Relaxed structures: TeO2

In TeO2, one Te atom in 8 was replaced by Mg, Co or Mo. All runs used one cell of 24 atoms, in which the atoms and the lattice relaxed.

TeO2 (P212121), relaxed in HSE06 (VASP) (doubtful: two programs disagree under PBEsol):
{"group": "P2_12_12_1", "cell": {"a": 4.466, "b": 4.91, "c": 8.876}, "sites": [["O", "4a", 0.1595, 0.2596, 0.2294], ["O", "4a", 0.2216, 0.356, 0.5397], ["Te", "4a", 0.1084, 0.0401, 0.3966]]}

TeO2 (P212121), relaxed in mBEEF (VASP):
{"group": "P2_12_12_1", "cell": {"a": 4.534, "b": 4.978, "c": 9.053}, "sites": [["O", "4a", 0.1587, 0.2756, 0.2335], ["O", "4a", 0.2219, 0.3519, 0.5419], ["Te", "4a", 0.1038, 0.0496, 0.3941]]}

Co substituting for Te in TeO2 (P212121), 1 in 8, spin-polarized, relaxed in HSE06 (VASP):
24
Lattice="-4.7469 5.1766 0.0404 -4.4137 -4.8997 0.2058 4.338 -0.2711 8.6852" pbc="T T T"
O -3.398 3.317 0.327
O -3.244 -1.5 0.597
Te -5.003 -2.072 0.955
Te -5.051 3 1.137
O -4.062 1.436 2.084
O -3.938 -3.364 2.253
O -5.382 -1.012 2.413
O -0.174 -1.201 2.679
Co -0.067 0.522 3.323
Te -4.245 0.314 3.554
O -1.683 0.949 3.845
O -6.004 0.67 4.158
O 0.837 1.026 4.849
O -3.868 1.854 4.875
Te -1.908 -3.055 5.328
Te -2.107 2.308 5.358
O -3.183 -1.491 6.416
O 1.615 -1.623 6.607
O -1.818 1.048 6.688
O -1.492 -3.952 6.892
Te -2.921 -0.337 7.82
Te 1.732 -0.357 7.946
O -1.178 -0.845 8.347
O 3.419 -0.742 8.685

Co substituting for Te in TeO2 (P212121), 1 in 8, spin-polarized, relaxed in PBEsol (VASP):
24
Lattice="-4.4415 5.165 0.0363 -4.2311 -4.9829 0.1707 4.1328 -0.2054 8.2968" pbc="T T T"
O -3.157 3.25 0.254
O -3.043 -1.676 0.491
Te -4.836 -2.294 0.894
Te -4.856 2.897 1.062
O -3.767 1.234 1.84
O -3.623 -3.678 1.963
O -5.102 -1.305 2.464
O -0.197 -1.358 2.683
Co 0.08 0.409 3.186
Te -3.899 0.204 3.428
O -1.594 0.878 3.63
O -5.742 0.643 3.925
O 0.718 1.307 4.688
O -3.653 1.802 4.715
Te -1.737 -2.956 5.062
Te -1.832 2.365 5.086
O 1.466 -1.363 6.05
O -3.144 -1.193 5.96
O -1.579 1.278 6.603
O -1.391 -3.802 6.705
Te -2.847 -0.229 7.527
Te 1.502 -0.279 7.584
O -1.067 -0.874 7.936
O 3.265 -0.705 8.272

Co substituting for Te in TeO2 (P212121), 1 in 8, spin-polarized, relaxed in r2SCAN (VASP):
24
Lattice="-4.6272 5.1134 0.0467 -4.3463 -4.8797 0.1893 4.2543 -0.2322 8.5144" pbc="T T T"
O -3.317 3.24 0.294
O -3.173 -1.54 0.567
Te -4.931 -2.172 0.93
Te -4.98 2.893 1.103
O -3.917 1.304 1.986
O -3.792 -3.448 2.139
O -5.319 -1.138 2.424
O -0.176 -1.283 2.677
Co 0.003 0.456 3.28
Te -4.124 0.225 3.504
O -1.643 0.9 3.768
O -5.911 0.659 4.048
O 0.802 1.138 4.8
O -3.79 1.804 4.804
Te -1.836 -2.942 5.202
Te -2.018 2.342 5.229
O -3.185 -1.324 6.225
O 1.502 -1.479 6.374
O -1.7 1.169 6.644
O -1.428 -3.825 6.788
Te -2.896 -0.253 7.702
Te 1.628 -0.283 7.793
O -1.147 -0.829 8.176
O 3.343 -0.712 8.502

Co substituting for Te in TeO2 (P212121), 1 in 8, spin-polarized, relaxed in mBEEF (VASP):
24
Lattice="-4.7838 5.21 0.053 -4.4667 -4.948 0.1974 4.3794 -0.2454 8.7787" pbc="T T T"
O -3.43 3.351 0.355
O -3.268 -1.492 0.62
Te -5.017 -2.093 1.004
Te -5.094 3.04 1.16
O -4.092 1.469 2.107
O -3.981 -3.352 2.286
O -5.439 -0.993 2.435
O -0.191 -1.186 2.691
Co -0.051 0.539 3.373
Te -4.311 0.349 3.582
O -1.691 0.983 3.896
O -6.077 0.72 4.169
O 0.847 1.049 4.917
O -3.908 1.882 4.926
Te -1.952 -3.071 5.396
Te -2.137 2.304 5.421
O -3.222 -1.542 6.506
O 1.619 -1.668 6.693
O -1.831 1.019 6.731
O -1.508 -4.018 6.932
Te -2.938 -0.363 7.9
Te 1.752 -0.363 8.004
O -1.192 -0.856 8.43
O 3.444 -0.721 8.761
